Relaxed structures: ZnGeAs2

In ZnGeAs2, one Zn atom in 8 was replaced by Na, Ta or Re. All runs used one cell of 32 atoms, in which the atoms and the lattice relaxed.

Na substituting for Zn in ZnGeAs2 (I-42d), 1 in 8, relaxed in r2SCAN (VASP):
{"group": "I-4", "cell": {"a": 8.073, "c": 22.583}, "sites": [["As", "8g", 0.0004, 0.2656, 0.4312], ["As", "8g", 0.0011, 0.2503, 0.9383], ["As", "8g", 0.0016, 0.2447, 0.1902], ["As", "8g", 0.0032, 0.748, 0.6864], ["Ge", "4e", 0, 0, 0.2534], ["Ge", "4f", 0, 0.5, 0.0016], ["Ge", "8g", 0.2437, 0.7525, 0.1259], ["Na", "2b", 0, 0, 0.5], ["Zn", "2a", 0, 0, 0], ["Zn", "2c", 0, 0.5, 0.25], ["Zn", "2d", 0, 0.5, 0.75], ["Zn", "8g", 0.2449, 0.7512, 0.8736]]}

Na substituting for Zn in ZnGeAs2 (I-42d), 1 in 8, relaxed in PBEsol (GPAW):
{"group": "I-4", "cell": {"a": 8.052, "c": 22.585}, "sites": [["As", "8g", 0.0001, 0.249, 0.9384], ["As", "8g", 0.0014, 0.7352, 0.4307], ["As", "8g", 0.0019, 0.7463, 0.6863], ["As", "8g", 0.0031, 0.2457, 0.1904], ["Ge", "4e", 0, 0, 0.2537], ["Ge", "4f", 0, 0.5, 0.0018], ["Ge", "8g", 0.2434, 0.7529, 0.1261], ["Na", "2b", 0, 0, 0.5], ["Zn", "2a", 0, 0, 0], ["Zn", "2c", 0, 0.5, 0.25], ["Zn", "2d", 0, 0.5, 0.75], ["Zn", "8g", 0.2435, 0.7515, 0.8735]]}

Ta substituting for Zn in ZnGeAs2 (I-42d), 1 in 8, spin-polarized, relaxed in r2SCAN (VASP):
{"group": "I-4", "cell": {"a": 8.067, "c": 22.564}, "sites": [["As", "8g", 0.0001, 0.2506, 0.6882], ["As", "8g", 0.0009, 0.7499, 0.4352], ["As", "8g", 0.0009, 0.2492, 0.1881], ["As", "8g", 0.0027, 0.2495, 0.9373], ["Ge", "4e", 0, 0, 0.2504], ["Ge", "4f", 0, 0.5, 0.5007], ["Ge", "8g", 0.2476, 0.2503, 0.8734], ["Ta", "2b", 0, 0, 0.5], ["Zn", "2a", 0, 0, 0], ["Zn", "2c", 0, 0.5, 0.25], ["Zn", "2d", 0, 0.5, 0.75], ["Zn", "8g", 0.2436, 0.7488, 0.8739]]}

Ta substituting for Zn in ZnGeAs2 (I-42d), 1 in 8, spin-polarized, relaxed in PBEsol (GPAW):
{"group": "I-4", "cell": {"a": 8.046, "c": 22.531}, "sites": [["As", "8g", 0.0017, 0.2517, 0.6883], ["As", "8g", 0.0018, 0.2479, 0.9372], ["As", "8g", 0.0026, 0.2507, 0.1882], ["As", "8g", 0.0027, 0.7512, 0.4356], ["Ge", "4e", 0, 0, 0.2502], ["Ge", "4f", 0, 0.5, 0.5011], ["Ge", "8g", 0.2483, 0.2504, 0.8734], ["Ta", "2b", 0, 0, 0.5], ["Zn", "2a", 0, 0, 0], ["Zn", "2c", 0, 0.5, 0.25], ["Zn", "2d", 0, 0.5, 0.75], ["Zn", "8g", 0.2434, 0.7486, 0.874]]}

Re substituting for Zn in ZnGeAs2 (I-42d), 1 in 8, relaxed in r2SCAN (VASP):
{"group": "I-4", "cell": {"a": 8.035, "c": 22.505}, "sites": [["As", "8g", 0.0001, 0.2496, 0.6885], ["As", "8g", 0.0001, 0.2515, 0.1871], ["As", "8g", 0.0039, 0.25, 0.937], ["As", "8g", 0.0055, 0.7601, 0.4387], ["Ge", "4e", 0, 0, 0.249], ["Ge", "4f", 0, 0.5, 0.5013], ["Ge", "8g", 0.2475, 0.7524, 0.6255], ["Re", "2b", 0, 0, 0.5], ["Zn", "2a", 0, 0, 0], ["Zn", "2c", 0, 0.5, 0.25], ["Zn", "2d", 0, 0.5, 0.75], ["Zn", "8g", 0.2435, 0.7476, 0.8741]]}

Re substituting for Zn in ZnGeAs2 (I-42d), 1 in 8, relaxed in PBEsol (GPAW):
{"group": "I-4", "cell": {"a": 8.02, "c": 22.484}, "sites": [["As", "8g", 0.0014, 0.253, 0.187], ["As", "8g", 0.0015, 0.2507, 0.6886], ["As", "8g", 0.0031, 0.2485, 0.937], ["As", "8g", 0.0075, 0.761, 0.4388], ["Ge", "4e", 0, 0, 0.2488], ["Ge", "4f", 0, 0.5, 0.5014], ["Ge", "8g", 0.2468, 0.2473, 0.3746], ["Re", "2b", 0, 0, 0.5], ["Zn", "2a", 0, 0, 0], ["Zn", "2c", 0, 0.5, 0.25], ["Zn", "2d", 0, 0.5, 0.75], ["Zn", "8g", 0.243, 0.7476, 0.8741]]}
